Relaxed structures: Pm2O3

One point defect at a time was put into Pm2O3: Pm vacancy; O interstitial; Li interstitial. The perfect cell has 30 atoms. Its lattice was held, and the atoms relaxed.

A neutral Pm vacancy in Pm2O3 (P-3m1), 30-atom cell, spin-polarized, relaxed in r2SCAN (VASP):
{"group": "P31m", "cell": {"a": 6.592, "c": 11.949}, "sites": [["O", "1a", 0, 0, 0.1728], ["O", "1a", 0, 0, 0.5979], ["O", "2b", "1/3", "2/3", 0.181], ["O", "2b", "1/3", "2/3", 0.6912], ["O", "3c", 0, 0.3779, 0.0034], ["O", "3c", 0, 0.3789, 0.5025], ["O", "3c", 0, 0.6772, 0.3255], ["O", "3c", 0, 0.6844, 0.823], ["Pm", "1a", 0, 0, 0.3844], ["Pm", "2b", "1/3", "2/3", 0.3767], ["Pm", "2b", "1/3", "2/3", 0.8879], ["Pm", "3c", 0, 0.6633, 0.623], ["Pm", "3c", 0, 0.6702, 0.1256]]}

A neutral Pm vacancy in Pm2O3 (P-3m1), 30-atom cell, spin-polarized, relaxed in PBEsol (VASP):
{"group": "P31m", "cell": {"a": 6.556, "c": 11.816}, "sites": [["O", "1a", 0, 0, 0.1761], ["O", "1a", 0, 0, 0.5953], ["O", "2b", "1/3", "2/3", 0.1827], ["O", "2b", "1/3", "2/3", 0.6809], ["O", "3c", 0, 0.3699, 0.0134], ["O", "3c", 0, 0.3769, 0.4997], ["O", "3c", 0, 0.6618, 0.8221], ["O", "3c", 0, 0.6772, 0.325], ["Pm", "1a", 0, 0, 0.3881], ["Pm", "2b", "1/3", "2/3", 0.378], ["Pm", "2b", "1/3", "2/3", 0.8788], ["Pm", "3c", 0, 0.662, 0.6293], ["Pm", "3c", 0, 0.6704, 0.123]]}

A neutral O interstitial in Pm2O3 (P-3m1), 30-atom cell, relaxed in r2SCAN (VASP):
31
Lattice="5.7087 3.2959 0 0 -6.5919 0 0 0 -11.9489" pbc="T T T"
O 5.656 2.988 -11.915
Pm 0.011 -4.564 -10.947
Pm 3.702 -4.378 -10.577
Pm 1.944 -1.168 -10.536
O 1.816 1.012 -9.979
O 3.962 -2.119 -9.865
O 5.67 0.899 -9.856
O 1.114 -3.22 -9.385
O 3.793 2.185 -8.267
O 1.827 -1.022 -8.176
Pm 1.88 -5.457 -7.6
Pm 3.645 -2.233 -7.542
Pm 5.668 1.118 -7.452
O 5.575 -1.164 -7.19
O 2.052 -3.18 -6.011
O 3.474 0.194 -6.002
O 5.64 2.948 -5.921
Pm 5.666 -1.16 -4.838
Pm 1.836 -1.114 -4.574
Pm 3.76 2.153 -4.581
O 1.728 -5.453 -3.87
O 3.864 -2.145 -3.919
O 5.663 0.885 -3.879
O 3.802 2.164 -2.256
O 1.857 -1.137 -2.232
Pm 3.729 -2.255 -1.618
Pm 1.967 1.029 -1.583
Pm 5.674 1.091 -1.564
O 0.002 -4.474 -1.46
O 2.134 -3.25 -0.078
O 3.647 0.067 -0.055

A neutral O interstitial in Pm2O3 (P-3m1), 30-atom cell, relaxed in PBEsol (VASP):
31
Lattice="5.6774 3.2779 0 0 -6.5557 0 0 0 -11.8163" pbc="T T T"
O 5.627 2.989 -11.788
Pm 0.003 -4.539 -10.831
Pm 3.681 -4.355 -10.461
Pm 1.931 -1.161 -10.421
O 1.805 1.014 -9.859
O 3.931 -2.117 -9.755
O 5.633 0.908 -9.757
O 1.093 -3.198 -9.29
O 3.77 2.171 -8.168
O 1.82 -1.024 -8.086
Pm 1.87 -5.432 -7.504
Pm 3.628 -2.225 -7.448
Pm 5.636 1.11 -7.367
O 5.548 -1.157 -7.104
O 2.035 -3.172 -5.941
O 3.466 0.184 -5.937
O 5.617 2.944 -5.86
Pm 5.639 -1.152 -4.774
Pm 1.829 -1.107 -4.529
Pm 3.742 2.141 -4.533
O 3.838 -2.14 -3.88
O 1.731 -5.427 -3.83
O 5.634 0.893 -3.84
O 1.849 -1.131 -2.207
O 3.782 2.151 -2.226
Pm 3.708 -2.243 -1.596
Pm 1.957 1.023 -1.559
O 0.002 -4.446 -1.463
Pm 5.647 1.088 -1.543
O 2.111 -3.24 -0.081
O 3.629 0.056 -0.051

A neutral Li interstitial in Pm2O3 (P-3m1), 30-atom cell, relaxed in r2SCAN (VASP):
{"group": "P-31m", "cell": {"a": 6.592, "c": 11.949}, "sites": [["Li", "1b", 0, 0, 0.5], ["O", "2e", 0, 0, 0.2385], ["O", "4h", "1/3", "2/3", 0.2531], ["O", "6k", 0, 0.3067, 0.5744], ["O", "6k", 0, 0.3356, 0.0727], ["Pm", "6k", 0, 0.3271, 0.8747], ["Pm", "6k", 0, 0.3567, 0.3713]]}

A neutral Li interstitial in Pm2O3 (P-3m1), 30-atom cell, relaxed in PBEsol (VASP):
{"group": "P-31m", "cell": {"a": 6.556, "c": 11.816}, "sites": [["Li", "1b", 0, 0, 0.5], ["O", "2e", 0, 0, 0.2389], ["O", "4h", "1/3", "2/3", 0.2532], ["O", "6k", 0, 0.3071, 0.5742], ["O", "6k", 0, 0.3356, 0.0728], ["Pm", "6k", 0, 0.3271, 0.8744], ["Pm", "6k", 0, 0.3572, 0.3712]]}
